Relaxed structures: OsSi

The amount of Ir in strained OsSi was varied, by putting it in place of one Os atom (site 2 of 2) in cells of 32, 16 and 8 atoms. In each cell the atoms and the lattice normal to the strained plane relaxed.

Ir substituting for Os (site 2 of 2) in OsSi (R3), under +1% of biaxial strain in the (111) plane, 6.25% Ir, relaxed in PBEsol (VASP):
{"group": "R3", "cell": {"a": 13.548, "c": 8.197}, "sites": [["Ir", "3a", 0, 0, 0.1265], ["Os", "9b", 0.0001, 0.5007, 0.1249], ["Os", "9b", 0.0002, 0.1249, 0.6253], ["Os", "9b", 0.001, 0.6248, 0.6263], ["Os", "9b", 0.0404, 0.2077, 0.956], ["Os", "9b", 0.1667, 0.4589, 0.9601], ["Si", "3a", 0, 0, 0.8363], ["Si", "9b", 0.0011, 0.4993, 0.8354], ["Si", "9b", 0.0254, 0.8871, 0.3893], ["Si", "9b", 0.026, 0.387, 0.3866], ["Si", "9b", 0.0287, 0.8074, 0.7206], ["Si", "9b", 0.1928, 0.7223, 0.7213]]}

Ir substituting for Os (site 2 of 2) in OsSi (R3), under +1% of biaxial strain in the (111) plane, 12.5% Ir, spin-polarized, relaxed in PBEsol (VASP):
{"group": "R3", "cell": {"a": 6.774, "c": 16.419}, "sites": [["Ir", "3a", 0, 0, 0.4374], ["Os", "3a", 0, 0, 0.9375], ["Os", "9b", 0.0833, 0.4163, 0.8544], ["Os", "9b", 0.084, 0.4159, 0.354], ["Si", "3a", 0, 0, 0.0823], ["Si", "3a", 0, 0, 0.5824], ["Si", "9b", 0.1075, 0.7183, 0.9721], ["Si", "9b", 0.1102, 0.7176, 0.473]]}

Ir substituting for Os (site 2 of 2) in OsSi (R3), under +1% of biaxial strain in the (111) plane, 25% Ir, relaxed in PBEsol (VASP):
{"group": "R3", "cell": {"a": 6.774, "c": 8.237}, "sites": [["Ir", "3a", 0, 0, 0.1239], ["Os", "9b", 0.0819, 0.6676, 0.2912], ["Si", "3a", 0, 0, 0.834], ["Si", "9b", 0.1082, 0.3915, 0.0562]]}
